Relaxed structures: SnS2

In SnS2, one Sn atom in 8 was replaced by Al, In or Sb. All runs used one cell of 24 atoms, in which the atoms and the lattice relaxed.

Al substituting for Sn in SnS2 (I41/amd), 1 in 8, spin-polarized, relaxed in PBE:
{"group": "P2/m", "cell": {"a": 7.336, "b": 7.446, "c": 10.491, "beta": 91.47}, "sites": [["Al", "1c", 0, 0, 0.5], ["S", "2m", 0.001, 0, 0.2658], ["S", "2m", 0.4922, 0, 0.748], ["S", "2n", 0.0053, 0.5, 0.2493], ["S", "2n", 0.4892, 0.5, 0.7523], ["S", "4o", 0.238, 0.234, 0.5005], ["S", "4o", 0.2494, 0.2549, 0.995], ["Sn", "1b", 0, 0.5, 0], ["Sn", "1e", 0.5, 0.5, 0], ["Sn", "1g", 0.5, 0, 0.5], ["Sn", "4o", 0.2418, 0.2498, 0.7454]]}

In substituting for Sn in SnS2 (I41/amd), 1 in 8, spin-polarized, relaxed in PBE:
{"group": "P2/m", "cell": {"a": 7.509, "b": 7.419, "c": 10.588, "beta": 90.99}, "sites": [["In", "1a", 0, 0, 0], ["S", "2m", 0.0123, 0, 0.7489], ["S", "2m", 0.4967, 0, 0.7534], ["S", "2n", 0.0111, 0.5, 0.7449], ["S", "2n", 0.4957, 0.5, 0.7453], ["S", "4o", 0.2501, 0.2564, 0.5029], ["S", "4o", 0.2558, 0.246, 0.9937], ["Sn", "1d", 0.5, 0, 0], ["Sn", "1f", 0, 0.5, 0.5], ["Sn", "1h", 0.5, 0.5, 0.5], ["Sn", "4o", 0.2529, 0.2483, 0.7493]]}

Sb substituting for Sn in SnS2 (I41/amd), 1 in 8, relaxed in PBE:
{"group": "P2/m", "cell": {"a": 7.487, "b": 7.453, "c": 10.571, "beta": 90.37}, "sites": [["S", "2m", 0.0089, 0, 0.7475], ["S", "2m", 0.4939, 0, 0.7539], ["S", "2n", 0.0089, 0.5, 0.7463], ["S", "2n", 0.4939, 0.5, 0.7464], ["S", "4o", 0.2494, 0.2563, 0.5031], ["S", "4o", 0.2565, 0.2477, 0.996], ["Sb", "1a", 0, 0, 0], ["Sn", "1d", 0.5, 0, 0], ["Sn", "1f", 0, 0.5, 0.5], ["Sn", "1h", 0.5, 0.5, 0.5], ["Sn", "4o", 0.2515, 0.25, 0.7488]]}
